Relaxed structures: GeSiS4

In GeSiS4, every Ge atom was replaced by Sn or Pb. Each began in the structure of GeSiS4, and the atoms and the lattice relaxed within its symmetry.

GeSiS4 (I-4), relaxed in r2SCAN (our DFT code):
{"group": "I-4", "cell": {"a": 5.621, "c": 8.842}, "sites": [["Ge", "2a", 0, 0, 0], ["S", "8g", 0.2228, 0.2592, 0.8713], ["Si", "2d", 0, 0.5, 0.75]]}

SnSiS4 (I-4), relaxed in HSE06 (VASP):
{"group": "I-4", "cell": {"a": 5.799, "c": 9.212}, "sites": [["S", "8g", 0.2203, 0.725, 0.6324], ["Si", "2d", 0, 0.5, 0.75], ["Sn", "2a", 0, 0, 0]]}

PbSiS4 (I-4), relaxed in r2SCAN (our DFT code):
{"group": "I-4", "cell": {"a": 5.828, "c": 9.405}, "sites": [["Pb", "2a", 0, 0, 0], ["S", "8g", 0.2066, 0.7364, 0.6357], ["Si", "2d", 0, 0.5, 0.75]]}

PbSiS4 (I-4), relaxed in HSE06 (VASP):
{"group": "I-4", "cell": {"a": 5.865, "c": 9.383}, "sites": [["Pb", "2a", 0, 0, 0], ["S", "8g", 0.2102, 0.7294, 0.6353], ["Si", "2d", 0, 0.5, 0.75]]}

PbSiS4 (I-4), held on the lattice of GeSiS4, relaxed in r2SCAN (our DFT code):
{"group": "I-4", "cell": {"a": 5.621, "c": 8.842}, "sites": [["Pb", "2a", 0, 0, 0], ["S", "8g", 0.2022, 0.7573, 0.6338], ["Si", "2d", 0, 0.5, 0.75]]}

PbSiS4 (I-4), held on the lattice of GeSiS4, relaxed in HSE06 (VASP):
{"group": "I-4", "cell": {"a": 5.645, "c": 8.829}, "sites": [["Pb", "2a", 0, 0, 0], ["S", "8g", 0.2051, 0.7516, 0.6332], ["Si", "2d", 0, 0.5, 0.75]]}
